Tetragonal HfCoAl5 from first principles

This crystal was built from HfNiAl5 (P4/mmm) by replacing Ni by Co.

Method
r2SCAN: meta-GGA DFT, gave the structure
PBEsol: plane-wave DFT, relaxed for itself

Computing times, on virtual CPUs of a shared AMD EPYC server
Method | k-points | One run
r2SCAN | 9×9×6 | 24 s on 1 CPU
PBEsol | 9×9×6 | 26 s on 1 CPU
HISS | 7×7×5 | 57 s on 2 CPUs
PBEsol+DMFT (w2dynamics) | 10×10×6 | not given
One run is the wall time to compute the 7-atom cell from scratch, at fixed geometry with those k-points, plus any analysis of its bands, orbitals and charges, which differs between methods. DMFT's k-points and times are for primitive cells, which can have fewer atoms, and one run covers its bands and all the iterations of its loop.

The properties listed below are for a state with no moment on Co. The resistivity is only the part that phonons cause in a perfect, ordered crystal, by the Boltzmann equation with harmonic phonons and no thermal expansion. In tests, half of 74 compounds measured 1.1 to 2 times r2SCAN's value, or 1.2 to 2.1 times PBEsol's, in part from their defects. A quarter measured more, carbides often several times as much, and a few about a third less than was computed. Spin-orbit coupling is left out, and can matter with Hf: in tests with Ta, W, Re, Ir and Pt, leaving it out put the resistivity 4 to 36% low. The mean over directions is the inverse of the mean conductivity, and is near a polycrystal's value.

Structure
{"space_group": "P4/mmm (No. 123)", "abc_angstrom": [4.08, 4.08, 6.626], "angles": [90, 90, 90], "sites": [["Al", "1c", 0.5, 0.5, 0], ["Al", "4i", 0, 0.5, 0.3056], ["Co", "1b", 0, 0, 0.5], ["Hf", "1a", 0, 0, 0]]}

Stability
At 0 K, r2SCAN finds no imaginary vibration in a supercell of 126 atoms.

Properties
Property | Method and value
Formation energy (eV/atom) | r2SCAN gives −0.447, PBEsol gives −0.448
Volume per atom (Å³) | r2SCAN gives 15.76, PBEsol gives 15.66
Resistivity from phonons at 300 K (mean over directions), in μΩ cm | r2SCAN gives 10.2, PBEsol gives 10.6
Bulk modulus (GPa) | PBEsol gives 121

It has no band gap in r2SCAN. It has none in HISS either. Dynamical mean-field theory (PBEsol+DMFT in w2dynamics; U = 7.3 eV and J = 0.88 eV on Co d) describes the paramagnet at 600 K. Such results depend on U and J. The paramagnet is a Fermi liquid. It has a mass enhancement of 1.1 and no large unscreened d moment.